Relaxed structures: Pt5GaP

One point defect at a time was put into Pt5GaP: Ga vacancy; Ga-on-Pt antisite (11-fold site); Pt interstitial. The perfect cell has 28 atoms. Its lattice was held, and the atoms relaxed.

Pt5GaP (P4/mmm), relaxed in r2SCAN:
{"group": "P4/mmm", "cell": {"a": 3.913, "c": 6.888}, "sites": [["Ga", "1c", 0.5, 0.5, 0], ["P", "1b", 0, 0, 0.5], ["Pt", "1a", 0, 0, 0], ["Pt", "4i", 0, 0.5, 0.2902]]}

A neutral Ga vacancy in Pt5GaP (P4/mmm), 28-atom cell, relaxed in r2SCAN:
{"group": "I4/mmm", "cell": {"a": 7.826, "c": 13.777}, "sites": [["Ga", "2a", 0, 0, 0], ["Ga", "4c", 0, 0.5, 0], ["P", "8f", 0.25, 0.25, 0.25], ["Pt", "8h", 0.2474, 0.2474, 0.5], ["Pt", "16n", 0, 0.2486, 0.355], ["Pt", "16n", 0, 0.2505, 0.1441]]}

A neutral Ga vacancy in Pt5GaP (P4/mmm), 28-atom cell, relaxed in PBEsol:
{"group": "I4/mmm", "cell": {"a": 7.797, "c": 13.698}, "sites": [["Ga", "2a", 0, 0, 0], ["Ga", "4c", 0, 0.5, 0], ["P", "8f", 0.25, 0.25, 0.25], ["Pt", "8h", 0.2469, 0.2469, 0.5], ["Pt", "16n", 0, 0.2483, 0.355], ["Pt", "16n", 0, 0.2506, 0.1441]]}

A neutral Ga-on-Pt antisite (11-fold site) in Pt5GaP (P4/mmm), 28-atom cell, relaxed in r2SCAN:
28
Lattice="0 7.8263 0 -7.8263 0 0 3.9131 3.9131 6.8883" pbc="T T T"
Pt 0 0.256 0.044
Pt 0 3.657 0.044
Pt -3.913 4.166 0.015
Pt -3.913 7.573 0.015
Pt 0 5.87 1.778
Pt -3.913 1.957 1.868
Ga 0 1.957 1.969
Pt -5.937 3.84 2.047
Pt -1.889 3.84 2.047
Pt -5.937 7.899 2.047
Pt -1.889 7.899 2.047
Pt -3.913 5.87 2.116
P -3.913 3.861 3.436
P -3.913 7.878 3.436
P 0 4.133 3.508
P 0 7.607 3.508
Pt 0 9.783 4.575
Pt -3.913 5.87 4.795
Pt -1.97 3.896 4.901
Pt 1.97 3.896 4.901
Pt -1.97 7.843 4.901
Pt 1.97 7.843 4.901
Pt -3.913 9.783 5.017
Pt 0 5.87 5.098
Ga -1.872 5.87 6.838
Ga 1.872 5.87 6.838
Ga -1.981 9.783 6.875
Ga 1.981 9.783 6.875

A neutral Ga-on-Pt antisite (11-fold site) in Pt5GaP (P4/mmm), 28-atom cell, relaxed in PBEsol:
28
Lattice="0 7.797 0 -7.797 0 0 3.8985 3.8985 6.8492" pbc="T T T"
Pt 0 0.242 0.038
Pt 0 3.656 0.038
Pt -3.898 4.139 0.015
Pt -3.898 7.556 0.015
Pt 0 5.848 1.766
Pt -3.898 1.949 1.865
Ga 0 1.949 1.968
Pt -5.91 3.834 2.031
Pt -1.887 3.834 2.031
Pt -5.91 7.862 2.031
Pt -1.887 7.862 2.031
Pt -3.898 5.848 2.099
P -3.898 3.844 3.416
P -3.898 7.851 3.416
P 0 4.122 3.486
P 0 7.574 3.486
Pt 0 9.746 4.573
Pt -3.898 5.848 4.771
Pt -1.961 3.883 4.869
Pt 1.961 3.883 4.869
Pt -1.961 7.813 4.869
Pt 1.961 7.813 4.869
Pt -3.898 9.746 4.98
Pt 0 5.848 5.08
Ga -1.873 5.848 6.807
Ga 1.873 5.848 6.807
Ga -1.972 9.746 6.833
Ga 1.972 9.746 6.833

A neutral Pt interstitial in Pt5GaP (P4/mmm), 28-atom cell, relaxed in r2SCAN:
29
Lattice="0 7.8263 0 -7.8263 0 0 3.9131 3.9131 6.8883" pbc="T T T"
Ga -1.951 2.026 0.034
Pt -3.411 7.82 0.046
Pt -0.492 7.82 0.046
Pt -3.92 3.965 0.14
Pt 0.017 3.965 0.14
Pt -5.865 7.749 0.808
Pt -5.865 3.753 2.003
Pt -3.47 2.039 2.075
Pt -0.433 2.039 2.075
Pt -1.951 4.377 2.108
Pt -4.203 5.981 2.105
Pt 0.301 5.981 2.105
Pt -1.951 7.586 2.284
Pt -5.865 9.054 2.972
P -3.856 3.951 3.458
P -0.047 3.951 3.458
P -3.941 7.8 3.559
P 0.038 7.8 3.559
Pt 1.962 3.895 4.67
Pt -1.951 3.896 4.931
Pt -1.951 7.773 4.949
Pt -3.897 5.821 4.97
Pt -0.006 5.821 4.97
Pt -3.904 9.784 4.958
Pt 0.001 9.784 4.958
Pt 1.962 7.671 5.213
Ga -1.951 9.496 6.74
Ga -1.951 6.078 6.805
Ga 1.962 9.68 6.849

A neutral Pt interstitial in Pt5GaP (P4/mmm), 28-atom cell, relaxed in PBEsol:
29
Lattice="0 7.797 0 -7.797 0 0 3.8985 3.8985 6.8492" pbc="T T T"
Ga -1.944 1.984 0.023
Pt -3.44 7.775 0.021
Pt -0.448 7.775 0.021
Pt -3.915 3.96 0.117
Pt 0.027 3.96 0.117
Pt -5.843 7.724 0.94
Pt -3.515 2.02 2.006
Pt -0.373 2.02 2.006
Pt -5.843 3.796 1.987
Pt -1.944 4.276 2.084
Pt -4.113 5.951 2.081
Pt 0.225 5.951 2.081
Pt -1.944 7.619 2.246
Pt -5.843 9.117 3.05
P -3.831 3.928 3.442
P -0.057 3.928 3.442
P -3.937 7.763 3.534
P 0.049 7.763 3.534
Pt 1.954 3.878 4.647
Pt -3.873 5.796 4.933
Pt -0.015 5.796 4.933
Pt -1.944 7.742 4.912
Pt -3.871 9.749 4.913
Pt -0.017 9.749 4.913
Pt -1.944 3.883 4.969
Pt 1.954 7.617 5.187
Ga -1.944 9.504 6.703
Ga -1.944 6.032 6.786
Ga 1.954 9.643 6.832
